Relaxed structures: SiC

In SiC, every Si atom was replaced by Ge or Sn. Each began in the structure of SiC, and the atoms and the lattice relaxed within its symmetry.

SiC (P42/mnm), relaxed in HSE06 (our DFT code):
{"group": "P4_2/mnm", "cell": {"a": 5.282, "c": 3.073}, "sites": [["C", "4g", 0.1847, 0.8153, 0], ["Si", "4f", 0.1756, 0.1756, 0]]}

SiC (P42/mnm), relaxed in GAM (VASP):
{"group": "P4_2/mnm", "cell": {"a": 5.267, "c": 3.068}, "sites": [["C", "4g", 0.1861, 0.8139, 0], ["Si", "4f", 0.1734, 0.1734, 0]]}

SiC (P42/mnm), relaxed in rev-vdW-DF2 (VASP):
{"group": "P4_2/mnm", "cell": {"a": 5.31, "c": 3.089}, "sites": [["C", "4g", 0.1846, 0.8154, 0], ["Si", "4f", 0.1759, 0.1759, 0]]}

SiC (P42/mnm), relaxed in rSCAN (VASP):
{"group": "P4_2/mnm", "cell": {"a": 5.279, "c": 3.07}, "sites": [["C", "4g", 0.185, 0.815, 0], ["Si", "4f", 0.1753, 0.1753, 0]]}

GeC (P42/mnm), relaxed in HSE06 (our DFT code):
{"group": "P4_2/mnm", "cell": {"a": 5.563, "c": 3.218}, "sites": [["C", "4g", 0.1817, 0.8183, 0], ["Ge", "4f", 0.1785, 0.1785, 0]]}

GeC (P42/mnm), relaxed in GAM (VASP):
{"group": "P4_2/mnm", "cell": {"a": 5.604, "c": 3.238}, "sites": [["C", "4g", 0.1817, 0.8183, 0], ["Ge", "4f", 0.1781, 0.1781, 0]]}

GeC (P42/mnm), relaxed in rev-vdW-DF2 (VASP):
{"group": "P4_2/mnm", "cell": {"a": 5.64, "c": 3.263}, "sites": [["C", "4g", 0.1812, 0.8188, 0], ["Ge", "4f", 0.179, 0.179, 0]]}

GeC (P42/mnm), relaxed in rSCAN (VASP):
{"group": "P4_2/mnm", "cell": {"a": 5.568, "c": 3.219}, "sites": [["C", "4g", 0.1819, 0.8181, 0], ["Ge", "4f", 0.1782, 0.1782, 0]]}

SnC (P42/mnm), relaxed in HSE06 (our DFT code):
{"group": "P4_2/mnm", "cell": {"a": 6.124, "c": 3.552}, "sites": [["C", "4g", 0.1795, 0.8205, 0], ["Sn", "4f", 0.1808, 0.1808, 0]]}

SnC (P42/mnm), relaxed in GAM (VASP):
{"group": "P4_2/mnm", "cell": {"a": 6.21, "c": 3.595}, "sites": [["C", "4g", 0.1797, 0.8203, 0], ["Sn", "4f", 0.18, 0.18, 0]]}

SnC (P42/mnm), relaxed in rev-vdW-DF2 (VASP):
{"group": "P4_2/mnm", "cell": {"a": 6.186, "c": 3.591}, "sites": [["C", "4g", 0.179, 0.821, 0], ["Sn", "4f", 0.1812, 0.1812, 0]]}

SnC (P42/mnm), relaxed in rSCAN (VASP):
{"group": "P4_2/mnm", "cell": {"a": 6.144, "c": 3.565}, "sites": [["C", "4g", 0.1796, 0.8204, 0], ["Sn", "4f", 0.1808, 0.1808, 0]]}

GeC (P42/mnm), held on the lattice of SiC, relaxed in HSE06 (our DFT code):
{"group": "P4_2/mnm", "cell": {"a": 5.282, "c": 3.073}, "sites": [["C", "4g", 0.1833, 0.8167, 0], ["Ge", "4f", 0.1788, 0.1788, 0]]}

GeC (P42/mnm), held on the lattice of SiC, relaxed in GAM (VASP):
{"group": "P4_2/mnm", "cell": {"a": 5.267, "c": 3.068}, "sites": [["C", "4g", 0.1851, 0.8149, 0], ["Ge", "4f", 0.1766, 0.1766, 0]]}

GeC (P42/mnm), held on the lattice of SiC, relaxed in rev-vdW-DF2 (VASP):
{"group": "P4_2/mnm", "cell": {"a": 5.31, "c": 3.089}, "sites": [["C", "4g", 0.1829, 0.8171, 0], ["Ge", "4f", 0.1795, 0.1795, 0]]}

GeC (P42/mnm), held on the lattice of SiC, relaxed in rSCAN (VASP):
{"group": "P4_2/mnm", "cell": {"a": 5.279, "c": 3.07}, "sites": [["C", "4g", 0.1834, 0.8166, 0], ["Ge", "4f", 0.1788, 0.1788, 0]]}
